Relaxed structures: ZrTaS2Te2

One point defect at a time was put into ZrTaS2Te2: Ta-on-Zr antisite; Te vacancy (next to 3 Ta). The perfect cell has 24 atoms. Its lattice was held, and the atoms relaxed.

ZrTaS2Te2 (P3m1), relaxed in rVV10:
{"group": "P3m1", "cell": {"a": 3.7, "c": 12.829}, "sites": [["S", "1b", "1/3", "2/3", 0.1191], ["S", "1b", "1/3", "2/3", 0.6257], ["Ta", "1a", 0, 0, 0.0139], ["Te", "1c", "2/3", "1/3", 0.3592], ["Te", "1c", "2/3", "1/3", 0.8661], ["Zr", "1a", 0, 0, 0.5159]]}

A neutral Ta-on-Zr antisite in ZrTaS2Te2 (P3m1), 24-atom cell, relaxed in r2SCAN+D3(BJ):
{"group": "P3m1", "cell": {"a": 7.325, "c": 12.768}, "sites": [["S", "1c", "2/3", "1/3", 0.3736], ["S", "1c", "2/3", "1/3", 0.8814], ["S", "3d", 0.1587, 0.3174, 0.379], ["S", "3d", 0.1668, 0.3336, 0.8822], ["Ta", "1a", 0, 0, 0.4916], ["Ta", "1a", 0, 0, 0.986], ["Ta", "3d", 0.5006, 0.0012, 0.9865], ["Te", "1b", "1/3", "2/3", 0.1312], ["Te", "1b", "1/3", "2/3", 0.6375], ["Te", "3d", 0.3309, 0.1654, 0.637], ["Te", "3d", 0.3328, 0.1664, 0.1314], ["Zr", "3d", 0.5, 0.0001, 0.4835]]}

A neutral Ta-on-Zr antisite in ZrTaS2Te2 (P3m1), 24-atom cell, relaxed in rVV10:
{"group": "P3m1", "cell": {"a": 7.4, "c": 12.829}, "sites": [["S", "1c", "2/3", "1/3", 0.3727], ["S", "1c", "2/3", "1/3", 0.8799], ["S", "3d", 0.1593, 0.3186, 0.3775], ["S", "3d", 0.1668, 0.3336, 0.8805], ["Ta", "1a", 0, 0, 0.4909], ["Ta", "1a", 0, 0, 0.9853], ["Ta", "3d", 0.5006, 0.0011, 0.9859], ["Te", "1b", "1/3", "2/3", 0.1336], ["Te", "1b", "1/3", "2/3", 0.6393], ["Te", "3d", 0.3311, 0.1656, 0.6388], ["Te", "3d", 0.3327, 0.1663, 0.1336], ["Zr", "3d", 0.5, 0, 0.4831]]}

A neutral Te vacancy (next to 3 Ta) in ZrTaS2Te2 (P3m1), 24-atom cell, relaxed in r2SCAN+D3(BJ):
{"group": "P3m1", "cell": {"a": 7.325, "c": 12.768}, "sites": [["S", "1b", "1/3", "2/3", 0.3751], ["S", "1b", "1/3", "2/3", 0.8487], ["S", "3d", 0.3198, 0.1599, 0.8996], ["S", "3d", 0.3311, 0.1656, 0.375], ["Ta", "1c", "2/3", "1/3", 0.9808], ["Ta", "3d", 0.2015, 0.403, 0.9825], ["Te", "1a", 0, 0, 0.639], ["Te", "3d", 0.5016, 0.0033, 0.637], ["Te", "3d", 0.5027, 0.0054, 0.1355], ["Zr", "1c", "2/3", "1/3", 0.4808], ["Zr", "3d", 0.1668, 0.3336, 0.4843]]}

A neutral Te vacancy (next to 3 Ta) in ZrTaS2Te2 (P3m1), 24-atom cell, relaxed in rVV10:
{"group": "P3m1", "cell": {"a": 7.4, "c": 12.829}, "sites": [["S", "1b", "1/3", "2/3", 0.3735], ["S", "1b", "1/3", "2/3", 0.8472], ["S", "3d", 0.3183, 0.1592, 0.8992], ["S", "3d", 0.3308, 0.1654, 0.3731], ["Ta", "1c", "2/3", "1/3", 0.9814], ["Ta", "3d", 0.2006, 0.4011, 0.9823], ["Te", "1a", 0, 0, 0.6411], ["Te", "3d", 0.502, 0.004, 0.6387], ["Te", "3d", 0.5024, 0.0047, 0.1378], ["Zr", "1c", "2/3", "1/3", 0.4792], ["Zr", "3d", 0.1668, 0.3336, 0.4834]]}
